Relaxed structures: HfRu3C

In HfRu3C, a fraction x of the Hf atoms was replaced by Zr. Every composition used one cell of 15 atoms with 3 of these sites, and the atoms and the lattice relaxed.

HfRu3C (R-3m), relaxed in r2SCAN (VASP):
{"group": "R-3m", "cell": {"a": 5.74, "c": 7.033}, "sites": [["C", "3b", 0, 0, 0.5], ["Hf", "3a", 0, 0, 0], ["Ru", "9e", 0, 0.5, 0]]}

HfRu3C (R-3m), relaxed in PBEsol (GPAW):
{"group": "R-3m", "cell": {"a": 5.71, "c": 7.0}, "sites": [["C", "3b", 0, 0, 0.5], ["Hf", "3a", 0, 0, 0], ["Ru", "9e", 0, 0.5, 0]]}

Hf2ZrRu9C3 (P-3m1), relaxed in PBEsol (GPAW):
{"group": "P-3m1", "cell": {"a": 5.714, "c": 7.004}, "sites": [["C", "1b", 0, 0, 0.5], ["C", "2d", "1/3", "2/3", 0.1666], ["Hf", "2d", "1/3", "2/3", 0.6668], ["Ru", "3e", 0, 0.5, 0], ["Ru", "6i", 0.1669, 0.3338, 0.3338], ["Zr", "1a", 0, 0, 0]]}

HfZr2Ru9C3 (P-3m1), relaxed in PBEsol (GPAW):
{"group": "P-3m1", "cell": {"a": 5.718, "c": 7.008}, "sites": [["C", "1a", 0, 0, 0], ["C", "2d", "1/3", "2/3", 0.6668], ["Hf", "1b", 0, 0, 0.5], ["Ru", "3f", 0, 0.5, 0.5], ["Ru", "6i", 0.1664, 0.3329, 0.8328], ["Zr", "2d", "1/3", "2/3", 0.1665]]}

ZrRu3C (R-3m), relaxed in r2SCAN (VASP):
{"group": "R-3m", "cell": {"a": 5.761, "c": 7.062}, "sites": [["C", "3b", 0, 0, 0.5], ["Ru", "9e", 0, 0.5, 0], ["Zr", "3a", 0, 0, 0]]}

ZrRu3C (R-3m), relaxed in PBEsol (GPAW):
{"group": "R-3m", "cell": {"a": 5.722, "c": 7.013}, "sites": [["C", "3b", 0, 0, 0.5], ["Ru", "9e", 0, 0.5, 0], ["Zr", "3a", 0, 0, 0]]}
